Cubic W3Fe20C6 from first principles

The starting structure is that of W3Mn20C6 (Fm-3m), with Mn replaced by Fe.

VASP relaxed the atoms and the lattice in PBE, with PBE PAW potentials (C, Fe_pv, W_sv), a 520 eV cutoff, Gaussian smearing of 0.1 eV and 5×5×5 k-points along the computed cell's own vectors. The spins are collinear and spin–orbit coupling is left out, so no moment has an orbital part. An atom's moment is the part within a sphere round it, so the atoms' moments needn't add up to the cell's. In a test, such moments on V to Ni lay typically 0.2 to 0.4 μB from measured ordered moments.

Computing times, on virtual CPUs of a shared server
Method | k-points | Work | Runs | Total CPU time
PBE (VASP) | 5×5×5 | 1 cell of 29 atoms, relaxed | 3 | 2.1 h
A total includes any relaxation, mostly from another method's geometry, and further runs for band edges, spin states, other properties or references, whose cells and meshes can differ.

The PBE formation energy is against the pure elements, each relaxed by the same method, and has no fitted corrections. In a test on known compounds, such values lay typically 0.05 eV per atom from measured enthalpies, and over 0.18 in one case of ten.

The crystal is cubic (Fm-3m). Its 29-atom cell in POSCAR format:
W3Fe20C6
1.0
0 5.2491 5.2491
5.2491 0 5.2491
5.2491 5.2491 0
C Fe W
6 20 3
Direct
0.72 0.72 0.28
0.28 0.72 0.28
0.72 0.28 0.28
0.28 0.28 0.72
0.72 0.28 0.72
0.28 0.72 0.72
0.6163 0.6163 0.1512
0.6163 0.1512 0.6163
0.1512 0.6163 0.6163
0.6163 0.6163 0.6163
0.3837 0.3837 0.8488
0.3837 0.8488 0.3837
0.8488 0.3837 0.3837
0.3837 0.3837 0.3837
0 0 0.342
0.658 0 0.342
0 0.658 0.342
0.658 0.342 0
0 0.342 0
0 0.342 0.658
0.342 0.658 0
0.342 0 0.658
0.342 0 0
0 0 0.658
0 0.658 0
0.658 0 0
0 0 0
0.75 0.75 0.75
0.25 0.25 0.25

Spin moments in μB, in the same order of atoms:
PBE: −0.08 −0.08 −0.08 −0.08 −0.08 −0.08 0.96 0.96 0.96 0.96 0.96 0.96 0.96 0.96 1.96 1.96 1.96 1.96 1.96 1.96 1.96 1.96 1.96 1.96 1.96 1.96 −0.51 −0.37 −0.37

Property | Method and value
Net spin moment of the 29-atom cell | PBE gives 28.93 μB
Formation energy | PBE gives 0.033 eV/atom
Volume | PBE gives 9.97 Å³ per atom

In PBE the state given has antiparallel spins that don't cancel, and no gap or one of under 0.1 eV. Its spins started with sizes of 3 μB on Fe. The crystal was relaxed from a start with parallel spins. No other order was tried, so the true one is left open. The relaxation kept the symmetry of the atoms and their starting spins. Any distortions of under 0.02 Å were then averaged out.

As the formation energy is positive, the crystal is unstable against its elements in this method.